Computed properties of Li2Co3F8 (R-3m)

Li2Co3F8 was derived from Li2Mn3F8 (R-3m) by replacing Mn by Co.

We optimised the atoms and lattice with plane-wave rev-vdW-DF2 in VASP, keeping the symmetry. We then ran LDA (GPAW) on the result.

Computing times, on virtual CPUs of a shared server
Method | k-points | One run
rev-vdW-DF2 (VASP) | 5×5×5 | not given
LDA (GPAW) | 5×5×5 | 3.6 min on 2 CPUs
One run is the wall time to compute the 13-atom cell from scratch, at fixed geometry with those k-points, plus any analysis of its bands, orbitals and charges, which differs between methods.

A machine-learned potential finds that this structure, once disturbed, distorts and gains at least 27 meV per atom. The spins were started parallel, and another order may lie lower.

Trigonal, R-3m (No. 166, hexagonal axes), with a = 5.904 Å, c = 14.897 Å
Li 6c (0, 0, 0.1382)
F 18h (0.3469, 0.1735, 0.0782), 6c (0, 0, 0.4077)
Co 9e (0, 1/2, 0)

Li has 6 F at 1.99 to 2.39 Å; Co has 6 F at 2.03 to 2.04 Å.

Band gap (eV): rev-vdW-DF2 gives 0.12, LDA gives 0.00
Formation energy (eV/atom): rev-vdW-DF2 gives −2.121
Spin moment per atom (μB): rev-vdW-DF2 gives 0.69, LDA gives 0.69
Volume per atom (Å³): rev-vdW-DF2 gives 11.53

The rev-vdW-DF2 gap is so narrow that the bands may be crossed or inverted.